Crystal record: TiMoP (Pmn21)

The starting structure is that of V2P (Pnma), with V replaced by equal parts of Ti and Mo in one ordered arrangement.

How was it computed?
We optimised the atoms and lattice with plane-wave PBEsol in VASP, keeping the symmetry. For comparison we relaxed it with the machine-learned potential PET-OMat-S.

Computing times, on virtual CPUs of a shared server
Method | k-points | One run
PBEsol (VASP) | 10×5×4 | 5 min on 2 CPUs
PET-OMat-S | n/a | under 1 s on 1 CPU
One run is the wall time to compute the 12-atom cell from scratch, at fixed geometry with those k-points, plus any analysis of its bands, orbitals and charges, which differs between methods.

The density of states is a broadened average over interpolated bands, and can be 20% or more from the value at the Fermi level itself. The formation energy's elemental references include orthorhombic P. The k-mesh alone can make changes of about 3% in the density of states, so its trend here is hardly resolved.

What does the calculation predict?
Property | PBEsol | PET-OMat-S
Formation energy (eV/atom) | −0.891 | −0.831
Bulk modulus (GPa) | n/a | 196
Density of states within 0.4 eV of E_F (states/eV per atom) | 0.58 | n/a

What is known of its stability?
At 0 K, PET-OMat-S finds no imaginary vibration in a supercell of 24 atoms.

Where are the atoms?
Orthorhombic, Pmn21 (No. 31), with a = 3.302 Å, b = 6.510 Å, c = 7.821 Å
P 2a (0, 0.487, 0.645), 2a (0, 0.001, 0.853)
Ti 2a (0, 0.228, 0.162), 2a (0, 0.617, 0.940)
Mo 2a (0, 0.701, 0.342), 2a (0, 0.100, 0.558)